Crystal record: Ag2ZnSiTe4 (I-4)

The starting structure is a calculated one, made by putting other elements into a structure from the Materials Project or the Crystallography Open Database and relaxing it with the learned potential PET-OMat.

Structure relaxed by HSE06 in the program VASP. Also run on that structure: PBEsol+SOC (VASP). Relaxed separately: r2SCAN (VASP) and the machine-learned potential PET-OMat-S.

Computing times, on virtual CPUs of a shared Intel Xeon server
Method | k-points | One run
HSE06 (VASP) | 3×3×3 | 6.1 min on 12 CPUs
r2SCAN (VASP) | 8×8×8 | 6.9 min on 16 CPUs
PBEsol+SOC (VASP) | 8×8×8 | 9.8 min on 8 CPUs
MGGAC (VASP) | 8×8×8 | 5.3 min on 8 CPUs
B3LYP (VASP) | 4×4×4 | 12 min on 16 CPUs
PET-OMat-S | n/a | under 1 s on 1 CPU
One run is the wall time to compute the 8-atom cell from scratch, at fixed geometry with those k-points, plus any analysis of its bands, orbitals and charges, which differs between methods. Semilocal runs correct the energies, forces and stresses of HSE06 (VASP) for a coarse k-mesh, and a single run's time leaves them out.

The HSE06 k-mesh is coarse, which can put its gap about 0.05 eV off.

{"space_group": "I-4 (No. 82)", "abc_angstrom": [6.343, 6.343, 11.956], "angles": [90, 90, 90], "sites": [["Si", "2c", 0, 0.5, 0.25], ["Zn", "2b", 0, 0, 0.5], ["Ag", "2a", 0, 0, 0], ["Ag", "2d", 0.5, 0, 0.25], ["Te", "8g", 0.2223, 0.2618, 0.3721]]}

Zn has 4 Te at 2.66 Å; Si has 4 Te at 2.53 Å; Ag has 4 Te at 2.78 to 2.83 Å.

At 0 K, PET-OMat-S finds no imaginary vibration in a supercell of 64 atoms.

Property | Method and value
Band gap (eV) | HSE06 gives 1.56, r2SCAN gives 1.06, PBEsol+SOC gives 0.43
Formation energy (eV/atom) | HSE06 gives −0.295, r2SCAN gives −0.233, PET-OMat-S gives −0.196
Volume per atom (Å³) | HSE06 gives 30.06, r2SCAN gives 29.84, PET-OMat-S gives 30.72
Bulk modulus (GPa) | PET-OMat-S gives 41
Harmonic-mean electron mass (m_e) | r2SCAN gives 0.113
Harmonic-mean hole mass (m_e) | r2SCAN gives 0.24

In HSE06 the gap is direct; the valence edge is mainly Te p.